Relaxed structures: ZrCo2Zn

One point defect at a time was put into ZrCo2Zn: Zr vacancy; Co-on-Zr antisite. The perfect cell has 32 atoms. Its lattice was held, and the atoms relaxed.

A neutral Zr vacancy in ZrCo2Zn (Fm-3m), 32-atom cell, relaxed in r2SCAN (VASP):
{"group": "Fm-3m", "cell": {"a": 11.964}, "sites": [["Co", "32f", 0.1189, 0.1189, 0.1189], ["Co", "32f", 0.1239, 0.1239, 0.3761], ["Zn", "8c", 0.25, 0.25, 0.25], ["Zn", "24e", 0, 0, 0.2481], ["Zr", "4b", 0, 0, 0.5], ["Zr", "24d", 0, 0.25, 0.25]]}

A neutral Zr vacancy in ZrCo2Zn (Fm-3m), 32-atom cell, relaxed in PBEsol (VASP):
{"group": "Fm-3m", "cell": {"a": 11.89}, "sites": [["Co", "32f", 0.118, 0.118, 0.118], ["Co", "32f", 0.124, 0.124, 0.376], ["Zn", "8c", 0.25, 0.25, 0.25], ["Zn", "24e", 0, 0, 0.2489], ["Zr", "4b", 0, 0, 0.5], ["Zr", "24d", 0, 0.25, 0.25]]}

A neutral Co-on-Zr antisite in ZrCo2Zn (Fm-3m), 32-atom cell, spin-polarized, relaxed in r2SCAN (VASP):
{"group": "Fm-3m", "cell": {"a": 11.964}, "sites": [["Co", "4a", 0, 0, 0], ["Co", "32f", 0.118, 0.118, 0.118], ["Co", "32f", 0.1242, 0.1242, 0.3758], ["Zn", "8c", 0.25, 0.25, 0.25], ["Zn", "24e", 0, 0, 0.2503], ["Zr", "4b", 0, 0, 0.5], ["Zr", "24d", 0, 0.25, 0.25]]}

A neutral Co-on-Zr antisite in ZrCo2Zn (Fm-3m), 32-atom cell, spin-polarized, relaxed in PBEsol (VASP):
{"group": "Fm-3m", "cell": {"a": 11.89}, "sites": [["Co", "4a", 0, 0, 0], ["Co", "32f", 0.1186, 0.1186, 0.1186], ["Co", "32f", 0.1245, 0.1245, 0.3755], ["Zn", "8c", 0.25, 0.25, 0.25], ["Zn", "24e", 0, 0, 0.2492], ["Zr", "4b", 0, 0, 0.5], ["Zr", "24d", 0, 0.25, 0.25]]}
